Crystal record: NiAu2Sb6 (P-31m)

The starting structure is a calculated one from the Alexandria database (agm005712400).

The geometry is from r2SCAN (our DFT code, 500 eV cutoff) under symmetry constraints. Values from PBEsol (our DFT code) and the machine-learned potential PET-OMat-S follow a separate relaxation.

Computing times, on virtual CPUs of a shared AMD EPYC server
Method | k-points | One run
r2SCAN (our DFT code) | 6×6×6 | 69 s on 1 CPU
r2SCAN (VASP) | 6×6×6 | not given
PBEsol (our DFT code) | 6×6×6 | 49 s on 1 CPU
r2SCAN (our DFT code, second run) | 6×6×6 | 41 s on 1 CPU
HSE06 (our DFT code) | 6×6×6 | 58 s on 8 CPUs
PET-OMat-S | n/a | under 1 s on 1 CPU
PBEsol+DMFT (w2dynamics) | 6×6×6 | not given
One run is the wall time to compute the 9-atom cell from scratch, at fixed geometry with those k-points, plus any analysis of its bands, orbitals and charges, which differs between methods. DMFT's k-points and times are for primitive cells, which can have fewer atoms, and one run covers its bands and all the iterations of its loop.

The properties listed below are for a state with no moment on Ni. The density of states is a broadened average over interpolated bands, and can be 20% or more from the value at the Fermi level itself.

Formation energy (eV/atom): r2SCAN gives −0.030, PBEsol gives −0.065, PET-OMat-S gives −0.058
Volume per atom (Å³): r2SCAN gives 24.76, PBEsol gives 24.17, PET-OMat-S gives 25.24
Bulk modulus (GPa): PBEsol gives 84, PET-OMat-S gives 73
Density of states at E_F (states/eV per atom): r2SCAN gives 0.37, PBEsol gives 0.38
Shear modulus (GPa): PBEsol gives 34, PET-OMat-S gives 28
Debye temperature from elasticity (K): PBEsol gives 223, PET-OMat-S gives 204
Highest phonon at Γ (cm⁻¹): PBEsol gives 197, PET-OMat-S gives 192

It has no band gap in r2SCAN. It has none in HSE06 either. Dynamical mean-field theory (PBEsol+DMFT in w2dynamics; U = 8.5 eV and J = 0.93 eV on Ni d; a static U of 2 eV on Sb p) describes the paramagnet at 600 K. Such results depend on U and J, and some true Mott insulators stay metals. The paramagnet is a Fermi liquid. It has a mass enhancement of 1.1 and no large unscreened d moment.

At 0 K, PBEsol finds no imaginary vibration at the zone centre.

The crystal is trigonal (P-31m). Its primitive cell in extended XYZ format, in Å:
9
Lattice="6.8629 0 0 -3.4315 5.9435 0 0 0 5.4636" pbc="T T T"
Ni 0 0 0
Sb 2.383 0 1.079
Sb 4.48 0 4.385
Sb -1.192 2.064 1.079
Sb -2.24 3.879 4.385
Sb 2.24 3.879 1.079
Sb 1.192 2.064 4.385
Au 0 3.962 2.732
Au 3.431 1.981 2.732